Relaxed structures: Sc3Pd4Ag

One point defect at a time was put into Sc3Pd4Ag: Sc vacancy (14-fold site); Pd vacancy (next to 3 Ag, 6 Pd and 5 Sc). The perfect cell has 32 atoms. Its lattice was held, and the atoms relaxed.

Sc3Pd4Ag (R-3m), relaxed in r2SCAN+SOC:
{"group": "R-3m", "cell": {"a": 4.618, "c": 22.404}, "sites": [["Ag", "3b", 0, 0, 0.5], ["Pd", "6c", 0, 0, 0.1184], ["Pd", "6c", 0, 0, 0.3714], ["Sc", "3a", 0, 0, 0], ["Sc", "6c", 0, 0, 0.2422]]}

A neutral Sc vacancy (14-fold site) in Sc3Pd4Ag (R-3m), 32-atom cell, relaxed in r2SCAN:
{"group": "R3m", "cell": {"a": 9.237, "c": 22.4}, "sites": [["Ag", "3a", 0, 0, 0.0068], ["Ag", "9b", 0.0122, 0.5061, 0.9975], ["Pd", "3a", 0, 0, 0.1316], ["Pd", "3a", 0, 0, 0.3835], ["Pd", "3a", 0, 0, 0.6435], ["Pd", "3a", 0, 0, 0.8854], ["Pd", "9b", 0.0045, 0.5022, 0.6144], ["Pd", "9b", 0.0085, 0.5042, 0.8668], ["Pd", "9b", 0.0153, 0.5077, 0.1267], ["Pd", "9b", 0.0322, 0.5161, 0.3817], ["Sc", "3a", 0, 0, 0.2557], ["Sc", "3a", 0, 0, 0.5042], ["Sc", "9b", 0.0085, 0.5042, 0.7397], ["Sc", "9b", 0.0152, 0.5076, 0.2594], ["Sc", "9b", 0.0242, 0.5121, 0.4963]]}

A neutral Sc vacancy (14-fold site) in Sc3Pd4Ag (R-3m), 32-atom cell, relaxed in PBEsol:
{"group": "R3m", "cell": {"a": 9.157, "c": 22.21}, "sites": [["Ag", "3a", 0, 0, 0.0067], ["Ag", "9b", 0.0131, 0.5066, 0.997], ["Pd", "3a", 0, 0, 0.1312], ["Pd", "3a", 0, 0, 0.3836], ["Pd", "3a", 0, 0, 0.6479], ["Pd", "3a", 0, 0, 0.8852], ["Pd", "9b", 0.0059, 0.503, 0.6143], ["Pd", "9b", 0.0083, 0.5042, 0.8668], ["Pd", "9b", 0.0139, 0.507, 0.1258], ["Pd", "9b", 0.0319, 0.516, 0.3819], ["Sc", "3a", 0, 0, 0.2561], ["Sc", "3a", 0, 0, 0.5035], ["Sc", "9b", 0.0086, 0.5043, 0.7393], ["Sc", "9b", 0.0183, 0.5092, 0.2596], ["Sc", "9b", 0.024, 0.512, 0.4965]]}

A neutral Sc vacancy (14-fold site) in Sc3Pd4Ag (R-3m), 32-atom cell, relaxed in r2SCAN+SOC:
{"group": "R3m", "cell": {"a": 9.235, "c": 22.404}, "sites": [["Ag", "3a", 0, 0, 0.0069], ["Ag", "9b", 0.0123, 0.5061, 0.9975], ["Pd", "3a", 0, 0, 0.1316], ["Pd", "3a", 0, 0, 0.3835], ["Pd", "3a", 0, 0, 0.6435], ["Pd", "3a", 0, 0, 0.8854], ["Pd", "9b", 0.0045, 0.5023, 0.6144], ["Pd", "9b", 0.0084, 0.5042, 0.8669], ["Pd", "9b", 0.0152, 0.5076, 0.1266], ["Pd", "9b", 0.0324, 0.5162, 0.3816], ["Sc", "3a", 0, 0, 0.2558], ["Sc", "3a", 0, 0, 0.5042], ["Sc", "9b", 0.0085, 0.5043, 0.7397], ["Sc", "9b", 0.0152, 0.5076, 0.2593], ["Sc", "9b", 0.024, 0.512, 0.4963]]}

A neutral Pd vacancy (next to 3 Ag, 6 Pd and 5 Sc) in Sc3Pd4Ag (R-3m), 32-atom cell, relaxed in r2SCAN:
{"group": "R3m", "cell": {"a": 9.237, "c": 22.4}, "sites": [["Ag", "3a", 0, 0, 0.0001], ["Ag", "9b", 0.1673, 0.3347, 0.3324], ["Pd", "3a", 0, 0, 0.1288], ["Pd", "3a", 0, 0, 0.3837], ["Pd", "3a", 0, 0, 0.8734], ["Pd", "9b", 0.0003, 0.5001, 0.8704], ["Pd", "9b", 0.0025, 0.5013, 0.6176], ["Pd", "9b", 0.1668, 0.3337, 0.4616], ["Pd", "9b", 0.1675, 0.335, 0.7154], ["Sc", "3a", 0, 0, 0.2579], ["Sc", "3a", 0, 0, 0.501], ["Sc", "3a", 0, 0, 0.7377], ["Sc", "9b", 0.0047, 0.5023, 0.5004], ["Sc", "9b", 0.0125, 0.5062, 0.2598], ["Sc", "9b", 0.1669, 0.3339, 0.0754]]}

A neutral Pd vacancy (next to 3 Ag, 6 Pd and 5 Sc) in Sc3Pd4Ag (R-3m), 32-atom cell, relaxed in PBEsol:
{"group": "R3m", "cell": {"a": 9.157, "c": 22.21}, "sites": [["Ag", "3a", 0, 0, 0.0002], ["Ag", "9b", 0.1669, 0.3339, 0.3324], ["Pd", "3a", 0, 0, 0.1285], ["Pd", "3a", 0, 0, 0.3841], ["Pd", "3a", 0, 0, 0.8738], ["Pd", "9b", 0, 0.5, 0.128], ["Pd", "9b", 0.0016, 0.5008, 0.8705], ["Pd", "9b", 0.0031, 0.5016, 0.6176], ["Pd", "9b", 0.1676, 0.3353, 0.7155], ["Sc", "3a", 0, 0, 0.2582], ["Sc", "3a", 0, 0, 0.5016], ["Sc", "3a", 0, 0, 0.7368], ["Sc", "9b", 0.0051, 0.5025, 0.5003], ["Sc", "9b", 0.014, 0.507, 0.2601], ["Sc", "9b", 0.1669, 0.3338, 0.0753]]}

A neutral Pd vacancy (next to 3 Ag, 6 Pd and 5 Sc) in Sc3Pd4Ag (R-3m), 32-atom cell, relaxed in r2SCAN+SOC:
{"group": "R3m", "cell": {"a": 9.235, "c": 22.404}, "sites": [["Ag", "3a", 0, 0, 0.0001], ["Ag", "9b", 0.1673, 0.3346, 0.3324], ["Pd", "3a", 0, 0, 0.1288], ["Pd", "3a", 0, 0, 0.3837], ["Pd", "3a", 0, 0, 0.8734], ["Pd", "9b", 0.0003, 0.5002, 0.8704], ["Pd", "9b", 0.0025, 0.5013, 0.6177], ["Pd", "9b", 0.1669, 0.3337, 0.4616], ["Pd", "9b", 0.1675, 0.335, 0.7154], ["Sc", "3a", 0, 0, 0.2579], ["Sc", "3a", 0, 0, 0.501], ["Sc", "3a", 0, 0, 0.7377], ["Sc", "9b", 0.0047, 0.5023, 0.5004], ["Sc", "9b", 0.0125, 0.5063, 0.2598], ["Sc", "9b", 0.1669, 0.3338, 0.0754]]}
